Tetragonal LiHg2GaSe4 from first principles

This crystal was modelled from LiHg2AlSe4 (I-4) by replacing Al by Ga.

How was it computed?
Structure relaxed by PBEsol in the program GPAW. Relaxed separately: the hybrid HSE06 (VASP) and the machine-learned potential PET-OMat-S+D3(BJ).

Computing times, on virtual CPUs of a shared Intel Xeon server
Method | k-points | One run
PBEsol (GPAW) | 6×6×6 | 3.1 min on 2 CPUs
HSE06 (VASP) | 3×3×3 | not given
PET-OMat-S+D3(BJ) | n/a | under 1 s on 1 CPU
One run is the wall time to compute the 8-atom cell from scratch, at fixed geometry with those k-points, plus any analysis of its bands, orbitals and charges, which differs between methods. Semilocal runs correct the energies, forces and stresses of HSE06 (VASP) for a coarse k-mesh, and a single run's time leaves them out.

Spin-orbit coupling is left out of the properties listed below, though the crystal holds Hg. The HSE06 k-mesh is coarse, which can put its gap about 0.05 eV off.

What does the calculation predict?
Property | Method and value
Band gap (eV) | PBEsol gives 0.64, HSE06 gives 1.49
Formation energy (eV/atom) | PBEsol gives −0.552, HSE06 gives −0.675, PET-OMat-S+D3(BJ) gives −0.527
Volume per atom (Å³) | PBEsol gives 25.87, HSE06 gives 26.16, PET-OMat-S+D3(BJ) gives 25.78
Bulk modulus (GPa) | PBEsol gives 44, PET-OMat-S+D3(BJ) gives 43
Harmonic-mean electron mass (m_e) | PBEsol gives 0.086, HSE06 gives 0.135
Harmonic-mean hole mass (m_e) | PBEsol gives 0.23, HSE06 gives 0.33

In PBEsol the gap is direct; the valence edge is mainly Se p; the conduction edge is mainly Hg s, Se s and Se p.

What is known of its stability?
At 0 K, PBEsol finds no imaginary vibration at the zone centre.

Where are the atoms?
data_LiHg2GaSe4
_symmetry_space_group_name_H-M 'I-4'
_symmetry_Int_Tables_number 82
_cell_length_a 5.893
_cell_length_b 5.893
_cell_length_c 11.915
_cell_angle_alpha 90
_cell_angle_beta 90
_cell_angle_gamma 90
loop_
_atom_site_label
_atom_site_fract_x
_atom_site_fract_y
_atom_site_fract_z
Li1 0 0 0
Ga1 0 0.5 0.25
Se1 0.2214 0.2564 0.1272
Hg1 0 0 0.5
Hg2 0.5 0 0.25